Crystal record: CuPt4Ni3 (I4/mmm)

CuPt4Ni3 was built from RuPt4Ni3 (I4/mmm) by replacing Ru by Cu.

The DFT code relaxed the cell in r2SCAN, with the DFT code's soft PAW datasets, plane waves to 500 eV, Gaussian smearing of 0.1 eV. A copy was also relaxed with PBEsol and the machine-learned potential MACE-MPA-0.

Computing times, on virtual CPUs of a shared AMD EPYC server
Method | k-points | One run
r2SCAN | 10×10×10 | 2.7 min on 1 CPU
PBEsol | 10×10×10 | 96 s on 1 CPU
r2SCAN+rVV10 | 10×10×10 | 64 s on 2 CPUs
MACE-MPA-0 | n/a | under 1 s on 1 CPU
PBEsol+DMFT (w2dynamics) | 10×10×10 | not given
One run is the wall time to compute the 8-atom cell from scratch, at fixed geometry with those k-points, plus any analysis of its bands, orbitals and charges, which differs between methods. DMFT's k-points and times are for primitive cells, which can have fewer atoms, and one run covers its bands and all the iterations of its loop.

r2SCAN tends to overstate a metal's moments. The density of states is a broadened average over interpolated bands, and can be 20% or more from the value at the Fermi level itself. The spins were started parallel, and another order may lie lower.

The crystal is tetragonal (I4/mmm). Its primitive cell in POSCAR format:
CuPt4Ni3
1.0
-3.8496 0 0
0 3.8496 0
1.9248 -1.9248 -7.1321
Ni Cu Pt
3 1 4
Direct
0 0 0
0.7497 0.7497 0.4995
0.2503 0.2503 0.5005
0.5 0.5 0
0.8736 0.3736 0.7473
0.1264 0.6264 0.2527
0.3736 0.8736 0.7473
0.6264 0.1264 0.2527

Property | Method and value
Formation energy (eV/atom) | r2SCAN gives −0.138, PBEsol gives −0.088, MACE-MPA-0 gives −0.098
Spin moment per atom (μB) | r2SCAN gives 0.52, PBEsol gives 0.39
Volume per atom (Å³) | r2SCAN gives 13.21, PBEsol gives 12.94, MACE-MPA-0 gives 13.48
Bulk modulus (GPa) | r2SCAN gives 228, PBEsol gives 243, MACE-MPA-0 gives 208
Density of states at E_F (states/eV per atom) | r2SCAN gives 0.84, PBEsol gives 1.34
Shear modulus (GPa) | r2SCAN gives 92, PBEsol gives 94, MACE-MPA-0 gives 78

It has no band gap in r2SCAN, and the states at the Fermi level are mainly Ni d and Pt d. Dynamical mean-field theory (PBEsol+DMFT in w2dynamics; U = 8.5 eV and J = 0.93 eV on Ni d) describes the paramagnet at 600 K. Such results depend on U and J. The paramagnet is a Fermi liquid. It has a mass enhancement of 1.6 and no large unscreened d moment.

At 0 K, PBEsol finds no imaginary vibration at the zone centre.